Relaxed structures: IrAl

In IrAl, every Al atom was replaced by Ga or Au. Each began in the structure of IrAl, and the atoms and the lattice relaxed within its symmetry.

IrGa (Pm-3m), relaxed in rSCAN (GPAW):
{"group": "Pm-3m", "cell": {"a": 3.026}, "sites": [["Ga", "1a", 0, 0, 0], ["Ir", "1b", 0.5, 0.5, 0.5]]}

IrAu (Pm-3m), spin-polarized, unstable to distortion according to a learned potential, relaxed in r2SCAN (VASP):
{"group": "Pm-3m", "cell": {"a": 3.172}, "sites": [["Au", "1a", 0, 0, 0], ["Ir", "1b", 0.5, 0.5, 0.5]]}

IrAu (Pm-3m), spin-polarized, unstable to distortion according to a learned potential, relaxed in LDA (Quantum ESPRESSO) (doubtful):
{"group": "Pm-3m", "cell": {"a": 3.121}, "sites": [["Au", "1a", 0, 0, 0], ["Ir", "1b", 0.5, 0.5, 0.5]]}

IrAu (Pm-3m), spin-polarized, unstable to distortion according to a learned potential, relaxed in rSCAN (GPAW):
{"group": "Pm-3m", "cell": {"a": 3.178}, "sites": [["Au", "1a", 0, 0, 0], ["Ir", "1b", 0.5, 0.5, 0.5]]}

IrAu (Pm-3m), spin-polarized, unstable to distortion according to a learned potential, relaxed in BLYP (SIESTA) (doubtful):
{"group": "Pm-3m", "cell": {"a": 3.246}, "sites": [["Au", "1a", 0, 0, 0], ["Ir", "1b", 0.5, 0.5, 0.5]]}

IrGa (Pm-3m), held on the lattice of IrAl, relaxed in r2SCAN (VASP):
{"group": "Pm-3m", "cell": {"a": 2.994}, "sites": [["Ga", "1a", 0, 0, 0], ["Ir", "1b", 0.5, 0.5, 0.5]]}

IrGa (Pm-3m), held on the lattice of IrAl, relaxed in LDA (Quantum ESPRESSO):
{"group": "Pm-3m", "cell": {"a": 2.969}, "sites": [["Ga", "1a", 0, 0, 0], ["Ir", "1b", 0.5, 0.5, 0.5]]}

IrGa (Pm-3m), held on the lattice of IrAl, relaxed in rSCAN (GPAW):
{"group": "Pm-3m", "cell": {"a": 2.996}, "sites": [["Ga", "1a", 0, 0, 0], ["Ir", "1b", 0.5, 0.5, 0.5]]}
